Computed properties of Fe5GaSn2 (P4/mmm)

This crystal was built from Fe5GaAl2 (I4/mmm) by rearranging the Al and Ga atoms into a pattern of space group P4/mmm, then replacing Al by Sn.

Structure relaxed by PBEsol in the program VASP. Also run on that structure: OFR2 (VASP). Relaxed separately: the machine-learned potential SevenNet-0 and r2SCAN (VASP).

Computing times, on virtual CPUs of a shared Intel Xeon server
Method | k-points | One run
PBEsol (VASP) | 6×6×6 | not given
OFR2 (VASP) | 6×6×6 | not given
r2SCAN (VASP) | 6×6×6 | not given
SevenNet-0 | n/a | under 1 s on 1 CPU
PBEsol+DMFT (w2dynamics) | 6×6×6 | 12 min on 16 CPUs
One run is the wall time to compute the 16-atom cell from scratch, at fixed geometry with those k-points, plus any analysis of its bands, orbitals and charges, which differs between methods. DMFT's k-points and times are for primitive cells, which can have fewer atoms, and one run covers its bands and all the iterations of its loop.

A machine-learned potential finds that this structure, once disturbed, distorts and gains at least 29 meV per atom. OFR2 is an orbital-free form of r2SCAN, made for metals, which takes the density's Laplacian in place of the kinetic energy density. The density of states is a broadened average over interpolated bands, and can be 20% or more from the value at the Fermi level itself. The spins were started parallel, and another order may lie lower.

Tetragonal, P4/mmm (No. 123), with a = 6.095 Å, c = 5.750 Å
Sn 1b (0, 0, 1/2), 1c (1/2, 1/2, 0), 2f (0, 1/2, 0)
Ga 2e (0, 1/2, 1/2)
Fe 1a (0, 0, 0), 1d (1/2, 1/2, 1/2), 8r (0.254, 0.254, 0.267)

Method | Formation energy (eV/atom) | Spin moment per atom (μB) | Volume per atom (Å³) | Density of states within 0.4 eV of E_F (states/eV per atom)
PBEsol | 0.101 | 1.14 | 13.35 | 1.13
SevenNet-0 | 0.061 | n/a | 13.99 | n/a
OFR2 | n/a | 1.29 | n/a | 0.93
r2SCAN | n/a | 1.56 | n/a | 0.64

It has no band gap in PBEsol, and the states at the Fermi level are mainly Fe d. Dynamical mean-field theory (PBEsol+DMFT in w2dynamics; U = 6.6 eV and J = 0.82 eV on Fe d) describes the paramagnet at 600 K. Such results depend on U and J. The paramagnet is a metal whose carriers scatter off the localised d electrons of Fe, so no mass enhancement is given. It has unscreened d moments of up to 2.5 μB.

At 0 K, SevenNet-0 finds it unstable, with imaginary vibration at the zone centre (down to 91i cm⁻¹). In PBEsol it is unstable against its elements.